Computed properties of Au2WSe (R-3m)

Au2WSe was modelled from Au2SbSe (R-3m) by replacing Sb by P, then replacing P by W.

PBEsol: plane-wave DFT (our DFT code), gave the structure
HISS: hybrid DFT (our DFT code), relaxed for itself
vdW-DF3-opt2: plane-wave DFT (Quantum ESPRESSO), relaxed for itself

Computing times, on virtual CPUs of a shared AMD EPYC server
Method | k-points | One run
PBEsol (our DFT code) | 10×10×10 | 24 s on 1 CPU
vdW-DF3-opt2 (Quantum ESPRESSO) | 10×10×10 | not given
HISS (our DFT code) | 8×8×8 | 53 s on 4 CPUs
RPA@r2SCAN (VASP) | n/a | not given
One run is the wall time to compute the 4-atom cell from scratch, at fixed geometry with those k-points, plus any analysis of its bands, orbitals and charges, which differs between methods. The RPA's time for a cell covers about twenty starts of its program, on the primitive cell and several k-meshes, which count as one run.

A machine-learned potential finds that this structure, once disturbed, distorts and gains at least 503 meV per atom. HISS tends to make a metal's bands too wide and its moments too large, so a GGA is often nearer to measurement. HISS is a doubly range-separated hybrid on PBE, with exact exchange only at middle range. vdW-DF3-opt2 is a nonlocal van der Waals functional of the third generation, whose exchange and kernel were fitted together to molecular dimers. The density of states is a broadened average over interpolated bands, and can be 20% or more from the value at the Fermi level itself.

data_Au2WSe
_symmetry_space_group_name_H-M 'R-3m'
_symmetry_Int_Tables_number 166
_cell_length_a 3.775
_cell_length_b 3.775
_cell_length_c 18.949
_cell_angle_alpha 90
_cell_angle_beta 90
_cell_angle_gamma 120
loop_
_atom_site_label
_atom_site_fract_x
_atom_site_fract_y
_atom_site_fract_z
Se1 0 0 0.5
W1 0 0 0
Au1 0 0 0.2563

At 0 K, PBEsol finds no imaginary vibration at the zone centre. In PBEsol it is unstable against its elements. The RPA's numerical error is about 5 meV per atom in a crystal with a clear gap and 15 in one without, or at times three times that, so it doesn't resolve smaller differences. In RPA@r2SCAN (VASP), at the PBEsol geometry and so with some strain energy, this crystal's formation energy from the elements is 0.861 eV/atom.

Property | Method and value
Formation energy (eV/atom) | PBEsol gives 0.786
Volume per atom (Å³) | PBEsol gives 19.49, HISS gives 19.83, vdW-DF3-opt2 gives 19.98
Bulk modulus (GPa) | PBEsol gives 136
Density of states at E_F (states/eV per atom) | PBEsol gives 1.28, HISS gives 0.51, vdW-DF3-opt2 gives 1.37
Shear modulus (GPa) | PBEsol gives 25
Debye temperature from elasticity (K) | PBEsol gives 169
Highest phonon at Γ (cm⁻¹) | PBEsol gives 123

It has no band gap in PBEsol, and the states at the Fermi level are mainly W d. It has none in HISS either. Local-orbital PBEsol in the program SIESTA has no result, as its cell changes shape by over a third as it relaxes. r2SCAN in the program VASP has no result, as its cell changes shape by over a third as it relaxes.